Crystal record: V2RhNi (P4/mmm)

V2RhNi was modelled from V2IrPt (P4/mmm) by replacing Ir by Rh, then replacing Pt by Ni.

How was it computed?
Our DFT code relaxed the cell in r2SCAN, with our DFT code's soft PAW datasets, plane waves to 500 eV, Gaussian smearing of 0.1 eV. A copy was also relaxed with the hybrid HSE06 (our DFT code) and PBEsol (our DFT code).

Computing times, on virtual CPUs of a shared AMD EPYC server
Method | k-points | One run
r2SCAN (our DFT code) | 13×13×5 | 27 s on 1 CPU
r2SCAN (GPAW) | 13×13×5 | not given
PBEsol (our DFT code) | 13×13×5 | 21 s on 1 CPU
SCAN (VASP) | 13×13×5 | not given
SCAN+rVV10 (VASP) | 13×13×5 | not given
HSE06 (our DFT code) | 11×11×4 | 56 s on 2 CPUs
HISS (our DFT code) | 11×11×4 | 60 s on 2 CPUs
RPA@r2SCAN (VASP) | n/a | not given
One run is the wall time to compute the 4-atom cell from scratch, at fixed geometry with those k-points, plus any analysis of its bands, orbitals and charges, which differs between methods. The RPA's time for a cell covers about twenty starts of its program, on the primitive cell and several k-meshes, which count as one run.

The properties listed below are for a state with no moment on Ni. HSE06 tends to make a metal's bands too wide and its moments too large, so a GGA is often nearer to measurement. The density of states is a broadened average over interpolated bands, and can be 20% or more from the value at the Fermi level itself.

Where are the atoms?
{"space_group": "P4/mmm (No. 123)", "abc_angstrom": [2.622, 2.622, 7.324], "angles": [90, 90, 90], "sites": [["V", "2g", 0, 0, 0.2569], ["Rh", "1c", 0.5, 0.5, 0], ["Ni", "1d", 0.5, 0.5, 0.5]]}

What does the calculation predict?
Formation energy (eV/atom): r2SCAN gives −0.241, HSE06 gives −0.243, PBEsol gives −0.245
Volume per atom (Å³): r2SCAN gives 12.59, HSE06 gives 12.45, PBEsol gives 12.40
Bulk modulus (GPa): PBEsol gives 238
Density of states at E_F (states/eV per atom): r2SCAN gives 1.10, HSE06 gives 0.71, PBEsol gives 1.14
Shear modulus (GPa): PBEsol gives 87
Debye temperature from elasticity (K): PBEsol gives 453

It has no band gap in r2SCAN, and the states at the Fermi level are mainly V d. It has none in HSE06 or HISS either.

What is known of its stability?
At 0 K, PBEsol finds no imaginary vibration at the zone centre. The RPA's numerical error is about 5 meV per atom in a crystal with a clear gap and 15 in one without, or at times three times that, so it doesn't resolve smaller differences. Its formation energies count from magnetic elements whose own energies can be 0.1 to 0.2 eV per atom off. In RPA@r2SCAN (VASP), at the r2SCAN geometry, this crystal's formation energy from the elements is −0.243 eV/atom.